Relaxed structures: Li8SnO6

Biaxial strain was applied to Li8SnO6 in the (10-10) plane. Positive strain is tensile. The atoms and the rest of the lattice relaxed, so that the only stress is the imposed one.

Li8SnO6 (R-3), -2% biaxial strain in the (10-10) plane, relaxed in PBEsol (VASP):
{"group": "P-1", "cell": {"a": 5.347, "b": 5.486, "c": 5.883, "alpha": 62.66, "beta": 62.98, "gamma": 60.85}, "sites": [["Li", "2i", 0.0982, 0.7639, 0.6418], ["Li", "2i", 0.2348, 0.5055, 0.3616], ["Li", "2i", 0.3489, 0.3439, 0.968], ["Li", "2i", 0.4949, 0.1026, 0.6359], ["O", "2i", 0.0988, 0.3841, 0.7565], ["O", "2i", 0.2343, 0.9042, 0.2481], ["O", "2i", 0.3904, 0.7635, 0.7594], ["Sn", "1a", 0, 0, 0]]}

Li8SnO6 (R-3), -1% biaxial strain in the (10-10) plane, relaxed in PBEsol (VASP):
{"group": "P-1", "cell": {"a": 5.402, "b": 5.47, "c": 5.935, "alpha": 62.78, "beta": 62.93, "gamma": 60.42}, "sites": [["Li", "2i", 0.0993, 0.7647, 0.6402], ["Li", "2i", 0.2346, 0.505, 0.3614], ["Li", "2i", 0.347, 0.3445, 0.9665], ["Li", "2i", 0.4952, 0.1014, 0.6375], ["O", "2i", 0.0965, 0.3847, 0.7563], ["O", "2i", 0.2351, 0.905, 0.2459], ["O", "2i", 0.3878, 0.7638, 0.7578], ["Sn", "1a", 0, 0, 0]]}

Li8SnO6 (R-3), +1% biaxial strain in the (10-10) plane, relaxed in PBEsol (VASP):
{"group": "P-1", "cell": {"a": 5.444, "b": 5.446, "c": 6.023, "alpha": 63.32, "beta": 63.33, "gamma": 60.8}, "sites": [["Li", "2i", 0.1009, 0.4948, 0.6384], ["Li", "2i", 0.2347, 0.9004, 0.3602], ["Li", "2i", 0.343, 0.3479, 0.9638], ["Li", "2i", 0.4953, 0.765, 0.6406], ["O", "2i", 0.0919, 0.7656, 0.7566], ["O", "2i", 0.2366, 0.6154, 0.2415], ["O", "2i", 0.3829, 0.0977, 0.7549], ["Sn", "1a", 0, 0, 0]]}

Li8SnO6 (R-3), +2% biaxial strain in the (10-10) plane, relaxed in PBEsol (VASP):
{"group": "P-1", "cell": {"a": 5.434, "b": 5.438, "c": 6.059, "alpha": 63.73, "beta": 63.74, "gamma": 61.59}, "sites": [["Li", "2i", 0.1013, 0.4942, 0.6381], ["Li", "2i", 0.235, 0.9009, 0.3593], ["Li", "2i", 0.3411, 0.3506, 0.9628], ["Li", "2i", 0.4951, 0.7646, 0.642], ["O", "2i", 0.0895, 0.767, 0.757], ["O", "2i", 0.2374, 0.6162, 0.2394], ["O", "2i", 0.3806, 0.1009, 0.7536], ["Sn", "1a", 0, 0, 0]]}

Li8SnO6 (R-3), +2% biaxial strain in the (10-10) plane, other dimensions held, relaxed in PBEsol (VASP):
{"group": "P-1", "cell": {"a": 5.484, "b": 5.484, "c": 6.074, "alpha": 63.46, "beta": 63.46, "gamma": 60.99}, "sites": [["Li", "2i", 0.0997, 0.4951, 0.6394], ["Li", "2i", 0.2351, 0.9016, 0.3591], ["Li", "2i", 0.3441, 0.3497, 0.9599], ["Li", "2i", 0.4957, 0.7648, 0.6416], ["O", "2i", 0.0923, 0.7668, 0.7568], ["O", "2i", 0.236, 0.6174, 0.2408], ["O", "2i", 0.3804, 0.0993, 0.755], ["Sn", "1a", 0, 0, 0]]}
